Relaxed structures: Ni3Si

Shear strain was applied to Ni3Si between [110] and [001]. The strain is the decrease of the right angle between them, in hundredths of a radian. Only the atoms relaxed in the strained cells.

Ni3Si (Pm-3m), relaxed in r2SCAN (our DFT code):
{"group": "Pm-3m", "cell": {"a": 3.465}, "sites": [["Ni", "3c", 0, 0.5, 0.5], ["Si", "1a", 0, 0, 0]]}

Ni3Si (Pm-3m), relaxed in LDA (GPAW):
{"group": "Pm-3m", "cell": {"a": 3.43}, "sites": [["Ni", "3c", 0, 0.5, 0.5], ["Si", "1a", 0, 0, 0]]}

Ni3Si (Pm-3m), relaxed in OFR2 (VASP):
{"group": "Pm-3m", "cell": {"a": 3.46}, "sites": [["Ni", "3c", 0, 0.5, 0.5], ["Si", "1a", 0, 0, 0]]}

Ni3Si (Pm-3m), relaxed in SCAN (VASP):
{"group": "Pm-3m", "cell": {"a": 3.449}, "sites": [["Ni", "3c", 0, 0.5, 0.5], ["Si", "1a", 0, 0, 0]]}

Ni3Si (Pm-3m), relaxed in HSE06 (our DFT code):
{"group": "Pm-3m", "cell": {"a": 3.461}, "sites": [["Ni", "3c", 0, 0.5, 0.5], ["Si", "1a", 0, 0, 0]]}

Ni3Si (Pm-3m), +1.2% shear strain between [110] and [001], relaxed in r2SCAN (our DFT code):
{"group": "C2/m", "cell": {"a": 4.9, "b": 4.9, "c": 3.465, "beta": 90.69}, "sites": [["Ni", "2b", 0, 0.5, 0], ["Ni", "4f", 0.25, 0.25, 0.5], ["Si", "2a", 0, 0, 0]]}

Ni3Si (Pm-3m), +1.2% shear strain between [110] and [001], relaxed in PBEsol (Quantum ESPRESSO):
{"group": "C2/m", "cell": {"a": 4.895, "b": 4.894, "c": 3.461, "beta": 90.69}, "sites": [["Ni", "2b", 0, 0.5, 0], ["Ni", "4f", 0.25, 0.25, 0.5], ["Si", "2a", 0, 0, 0]]}

Ni3Si (Pm-3m), +1.2% shear strain between [110] and [001], relaxed in LDA (GPAW):
{"group": "C2/m", "cell": {"a": 4.851, "b": 4.851, "c": 3.43, "beta": 90.69}, "sites": [["Ni", "2b", 0, 0.5, 0], ["Ni", "4f", 0.25, 0.25, 0.5], ["Si", "2a", 0, 0, 0]]}

Ni3Si (Pm-3m), +1.2% shear strain between [110] and [001], relaxed in OFR2 (VASP):
{"group": "C2/m", "cell": {"a": 4.893, "b": 4.892, "c": 3.46, "beta": 90.69}, "sites": [["Ni", "2b", 0, 0.5, 0], ["Ni", "4f", 0.25, 0.25, 0.5], ["Si", "2a", 0, 0, 0]]}

Ni3Si (Pm-3m), +1.2% shear strain between [110] and [001], relaxed in SCAN (VASP):
{"group": "C2/m", "cell": {"a": 4.878, "b": 4.878, "c": 3.449, "beta": 90.69}, "sites": [["Ni", "2b", 0, 0.5, 0], ["Ni", "4f", 0.25, 0.25, 0.5], ["Si", "2a", 0, 0, 0]]}

Ni3Si (Pm-3m), +1.2% shear strain between [110] and [001], relaxed in HSE06 (our DFT code):
{"group": "C2/m", "cell": {"a": 4.895, "b": 4.895, "c": 3.461, "beta": 90.69}, "sites": [["Ni", "2b", 0, 0.5, 0], ["Ni", "4f", 0.25, 0.25, 0.5], ["Si", "2a", 0, 0, 0]]}

Ni3Si (Pm-3m), +2.4% shear strain between [110] and [001], relaxed in r2SCAN (our DFT code):
{"group": "C2/m", "cell": {"a": 4.9, "b": 4.9, "c": 3.465, "beta": 91.38}, "sites": [["Ni", "2b", 0, 0.5, 0], ["Ni", "4f", 0.25, 0.25, 0.5], ["Si", "2a", 0, 0, 0]]}

Ni3Si (Pm-3m), +2.4% shear strain between [110] and [001], relaxed in PBEsol (Quantum ESPRESSO):
{"group": "C2/m", "cell": {"a": 4.895, "b": 4.894, "c": 3.461, "beta": 91.38}, "sites": [["Ni", "2b", 0, 0.5, 0], ["Ni", "4f", 0.25, 0.25, 0.5], ["Si", "2a", 0, 0, 0]]}

Ni3Si (Pm-3m), +2.4% shear strain between [110] and [001], relaxed in LDA (GPAW):
{"group": "C2/m", "cell": {"a": 4.851, "b": 4.851, "c": 3.43, "beta": 91.38}, "sites": [["Ni", "2b", 0, 0.5, 0], ["Ni", "4f", 0.25, 0.25, 0.5], ["Si", "2a", 0, 0, 0]]}

Ni3Si (Pm-3m), +2.4% shear strain between [110] and [001], relaxed in OFR2 (VASP):
{"group": "C2/m", "cell": {"a": 4.893, "b": 4.892, "c": 3.46, "beta": 91.38}, "sites": [["Ni", "2b", 0, 0.5, 0], ["Ni", "4f", 0.25, 0.25, 0.5], ["Si", "2a", 0, 0, 0]]}

Ni3Si (Pm-3m), +2.4% shear strain between [110] and [001], relaxed in SCAN (VASP):
{"group": "C2/m", "cell": {"a": 4.878, "b": 4.878, "c": 3.449, "beta": 91.38}, "sites": [["Ni", "2b", 0, 0.5, 0], ["Ni", "4f", 0.25, 0.25, 0.5], ["Si", "2a", 0, 0, 0]]}

Ni3Si (Pm-3m), +2.4% shear strain between [110] and [001], relaxed in HSE06 (our DFT code):
{"group": "C2/m", "cell": {"a": 4.895, "b": 4.895, "c": 3.461, "beta": 91.38}, "sites": [["Ni", "2b", 0, 0.5, 0], ["Ni", "4f", 0.25, 0.25, 0.5], ["Si", "2a", 0, 0, 0]]}

Ni3Si (Pm-3m), +3.6% shear strain between [110] and [001], relaxed in r2SCAN (our DFT code):
{"group": "C2/m", "cell": {"a": 4.9, "b": 4.9, "c": 3.465, "beta": 92.06}, "sites": [["Ni", "2b", 0, 0.5, 0], ["Ni", "4f", 0.25, 0.25, 0.5], ["Si", "2a", 0, 0, 0]]}

Ni3Si (Pm-3m), +3.6% shear strain between [110] and [001], relaxed in PBEsol (Quantum ESPRESSO):
{"group": "C2/m", "cell": {"a": 4.895, "b": 4.894, "c": 3.461, "beta": 92.06}, "sites": [["Ni", "2b", 0, 0.5, 0], ["Ni", "4f", 0.25, 0.25, 0.5], ["Si", "2a", 0, 0, 0]]}

Ni3Si (Pm-3m), +3.6% shear strain between [110] and [001], relaxed in LDA (GPAW):
{"group": "C2/m", "cell": {"a": 4.852, "b": 4.851, "c": 3.431, "beta": 92.06}, "sites": [["Ni", "2b", 0, 0.5, 0], ["Ni", "4f", 0.25, 0.25, 0.5], ["Si", "2a", 0, 0, 0]]}

Ni3Si (Pm-3m), +3.6% shear strain between [110] and [001], relaxed in OFR2 (VASP):
{"group": "C2/m", "cell": {"a": 4.893, "b": 4.892, "c": 3.46, "beta": 92.06}, "sites": [["Ni", "2b", 0, 0.5, 0], ["Ni", "4f", 0.25, 0.25, 0.5], ["Si", "2a", 0, 0, 0]]}

Ni3Si (Pm-3m), +3.6% shear strain between [110] and [001], relaxed in SCAN (VASP):
{"group": "C2/m", "cell": {"a": 4.879, "b": 4.878, "c": 3.45, "beta": 92.06}, "sites": [["Ni", "2b", 0, 0.5, 0], ["Ni", "4f", 0.25, 0.25, 0.5], ["Si", "2a", 0, 0, 0]]}

Ni3Si (Pm-3m), +3.6% shear strain between [110] and [001], relaxed in HSE06 (our DFT code):
{"group": "C2/m", "cell": {"a": 4.896, "b": 4.895, "c": 3.462, "beta": 92.06}, "sites": [["Ni", "2b", 0, 0.5, 0], ["Ni", "4f", 0.25, 0.25, 0.5], ["Si", "2a", 0, 0, 0]]}
